Relaxed structures: VSClBr

In VSClBr, every S atom was replaced by O, Se or Te. Each began in the structure of VSClBr, and the atoms and the lattice relaxed within its symmetry.

VSeClBr (Imm2), held on the lattice of VSClBr, spin-polarized, relaxed in PBE+D3(BJ) (VASP):
{"group": "Imm2", "cell": {"a": 3.545, "b": 4.465, "c": 11.339}, "sites": [["Br", "2a", 0, 0, 0.6585], ["Cl", "2a", 0, 0, 0.3511], ["Se", "2a", 0, 0, 0.994], ["V", "2b", 0, 0.5, 0.9963]]}
